Relaxed structures: ScInN2

The amount of Mg in ScInN2 was varied, by putting it in place of one Sc atom in cells of 32 and 16 atoms. In each cell the atoms and the lattice relaxed.

Mg substituting for Sc in ScInN2 (Pmmn), 12.5% Mg, relaxed in LDA (VASP):
{"group": "Fmm2", "cell": {"a": 9.073, "b": 12.861, "c": 12.678}, "sites": [["In", "4a", 0, 0, 0.3076], ["In", "4a", 0, 0, 0.8104], ["In", "8c", 0, 0.2498, 0.8094], ["In", "16e", 0.2489, 0.1243, 0.9413], ["Mg", "4a", 0, 0, 0.0627], ["N", "8b", 0.25, 0.25, 0.0711], ["N", "8b", 0.25, 0.25, 0.3113], ["N", "8c", 0, 0.1251, 0.4392], ["N", "8c", 0, 0.1251, 0.679], ["N", "8c", 0, 0.1252, 0.938], ["N", "8c", 0, 0.1267, 0.1811], ["N", "8d", 0.2467, 0, 0.5702], ["N", "8d", 0.2499, 0, 0.3101], ["Sc", "4a", 0, 0, 0.562], ["Sc", "8c", 0, 0.2484, 0.0628], ["Sc", "16e", 0.2483, 0.1241, 0.1869]]}

Mg substituting for Sc in ScInN2 (Pmmn), 25% Mg, relaxed in LDA (VASP):
16
Lattice="-3.2067 4.5382 0 -3.2067 -4.5382 0 3.2067 0 6.3296" pbc="T T T"
N -3.205 -2.269 0.8
In -3.207 0 0.848
In 0 0 0.848
N -3.209 2.269 0.8
Mg -1.603 -2.269 2.377
Sc -1.603 2.269 2.374
N -4.81 -0.038 2.471
N -1.603 0.038 2.471
N 0.015 -2.269 3.877
Sc -3.207 0 3.94
Sc 0 0 3.94
N -0.015 2.269 3.877
In -1.603 -2.269 5.478
N -1.603 -0.003 5.512
N 1.603 0.003 5.512
In -1.603 2.269 5.513
